Relaxed structures: Sn3SSeTe

In Sn3SSeTe, every Sn atom was replaced by Cd or Pb. Each began in the structure of Sn3SSeTe, and the atoms and the lattice relaxed within its symmetry.

Sn3SSeTe (Imm2), unstable to distortion according to a learned potential, relaxed in BLYP (SIESTA):
{"group": "Imm2", "cell": {"a": 4.395, "b": 6.328, "c": 14.027}, "sites": [["S", "2b", 0, 0.5, 0.6535], ["Se", "2b", 0, 0.5, 0.3199], ["Sn", "2a", 0, 0, 0.0257], ["Sn", "2a", 0, 0, 0.3315], ["Sn", "2a", 0, 0, 0.6841], ["Te", "2b", 0, 0.5, 0.9853]]}

Cd3SSeTe (Imm2), unstable to distortion according to a learned potential, relaxed in r2SCAN (our DFT code):
{"group": "Imm2", "cell": {"a": 4.034, "b": 5.781, "c": 12.25}, "sites": [["Cd", "2a", 0, 0, 0.0095], ["Cd", "2a", 0, 0, 0.3125], ["Cd", "2a", 0, 0, 0.6793], ["S", "2b", 0, 0.5, 0.6665], ["Se", "2b", 0, 0.5, 0.3337], ["Te", "2b", 0, 0.5, 0.9984]]}

Cd3SSeTe (Imm2), unstable to distortion according to a learned potential, relaxed in PBEsol (our DFT code):
{"group": "Imm2", "cell": {"a": 3.961, "b": 5.733, "c": 12.144}, "sites": [["Cd", "2a", 0, 0, 0.0096], ["Cd", "2a", 0, 0, 0.3119], ["Cd", "2a", 0, 0, 0.6795], ["S", "2b", 0, 0.5, 0.666], ["Se", "2b", 0, 0.5, 0.335], ["Te", "2b", 0, 0.5, 0.9982]]}

Cd3SSeTe (Imm2), unstable to distortion according to a learned potential, relaxed in BLYP (SIESTA):
{"group": "Imm2", "cell": {"a": 4.129, "b": 5.934, "c": 12.61}, "sites": [["Cd", "2a", 0, 0, 0.0117], ["Cd", "2a", 0, 0, 0.3116], ["Cd", "2a", 0, 0, 0.6796], ["S", "2b", 0, 0.5, 0.6663], ["Se", "2b", 0, 0.5, 0.3327], ["Te", "2b", 0, 0.5, 0.9981]]}

Pb3SSeTe (Imm2), relaxed in r2SCAN (our DFT code):
{"group": "Imm2", "cell": {"a": 4.393, "b": 6.271, "c": 13.214}, "sites": [["Pb", "2a", 0, 0, 0.0078], ["Pb", "2a", 0, 0, 0.3177], ["Pb", "2a", 0, 0, 0.6773], ["S", "2b", 0, 0.5, 0.6635], ["Se", "2b", 0, 0.5, 0.337], ["Te", "2b", 0, 0.5, 0.9967]]}

Pb3SSeTe (Imm2), relaxed in PBEsol (our DFT code):
{"group": "Imm2", "cell": {"a": 4.337, "b": 6.188, "c": 13.041}, "sites": [["Pb", "2a", 0, 0, 0.0074], ["Pb", "2a", 0, 0, 0.317], ["Pb", "2a", 0, 0, 0.6769], ["S", "2b", 0, 0.5, 0.6636], ["Se", "2b", 0, 0.5, 0.3383], ["Te", "2b", 0, 0.5, 0.9968]]}

Pb3SSeTe (Imm2), relaxed in BLYP (SIESTA):
{"group": "Imm2", "cell": {"a": 4.523, "b": 6.458, "c": 13.628}, "sites": [["Pb", "2a", 0, 0, 0.0093], ["Pb", "2a", 0, 0, 0.3196], ["Pb", "2a", 0, 0, 0.6779], ["S", "2b", 0, 0.5, 0.6627], ["Se", "2b", 0, 0.5, 0.3348], ["Te", "2b", 0, 0.5, 0.9958]]}

Pb3SSeTe (Imm2), held on the lattice of Sn3SSeTe, relaxed in r2SCAN (our DFT code):
{"group": "Imm2", "cell": {"a": 4.246, "b": 6.123, "c": 13.233}, "sites": [["Pb", "2a", 0, 0, 0.0071], ["Pb", "2a", 0, 0, 0.3173], ["Pb", "2a", 0, 0, 0.6766], ["S", "2b", 0, 0.5, 0.6637], ["Se", "2b", 0, 0.5, 0.3383], ["Te", "2b", 0, 0.5, 0.9971]]}

Pb3SSeTe (Imm2), held on the lattice of Sn3SSeTe, relaxed in PBEsol (our DFT code):
{"group": "Imm2", "cell": {"a": 4.228, "b": 6.03, "c": 12.691}, "sites": [["Pb", "2a", 0, 0, 0.0074], ["Pb", "2a", 0, 0, 0.3163], ["Pb", "2a", 0, 0, 0.6769], ["S", "2b", 0, 0.5, 0.6629], ["Se", "2b", 0, 0.5, 0.34], ["Te", "2b", 0, 0.5, 0.9966]]}

Pb3SSeTe (Imm2), held on the lattice of Sn3SSeTe, relaxed in BLYP (SIESTA):
{"group": "Imm2", "cell": {"a": 4.397, "b": 6.329, "c": 14.017}, "sites": [["Pb", "2a", 0, 0, 0.0166], ["Pb", "2a", 0, 0, 0.324], ["Pb", "2a", 0, 0, 0.6803], ["S", "2b", 0, 0.5, 0.6593], ["Se", "2b", 0, 0.5, 0.3293], ["Te", "2b", 0, 0.5, 0.9905]]}
